Relaxed structures: RbPbI3

In RbPbI3, every Pb atom was replaced by Ca, Sr or Ba. Each began in the structure of RbPbI3, and the atoms and the lattice relaxed within its symmetry.

RbCaI3 (Pnma), relaxed in PBEsol (Quantum ESPRESSO):
{"group": "Pnma", "cell": {"a": 10.31, "b": 4.6, "c": 16.995}, "sites": [["Ca", "4c", 0.1658, 0.75, 0.9437], ["I", "4c", 0.0244, 0.75, 0.1067], ["I", "4c", 0.1627, 0.75, 0.5091], ["I", "4c", 0.2086, 0.25, 0.2832], ["Rb", "4c", 0.067, 0.25, 0.6762]]}

RbBaI3 (Pnma), held on the lattice of RbPbI3, relaxed in PBEsol (Quantum ESPRESSO):
{"group": "Pnma", "cell": {"a": 10.276, "b": 4.726, "c": 17.229}, "sites": [["Ba", "4c", 0.2182, 0.75, 0.9525], ["I", "4c", 0.0003, 0.75, 0.1023], ["I", "4c", 0.1286, 0.75, 0.5542], ["I", "4c", 0.1653, 0.25, 0.2748], ["Rb", "4c", 0.1017, 0.25, 0.7049]]}
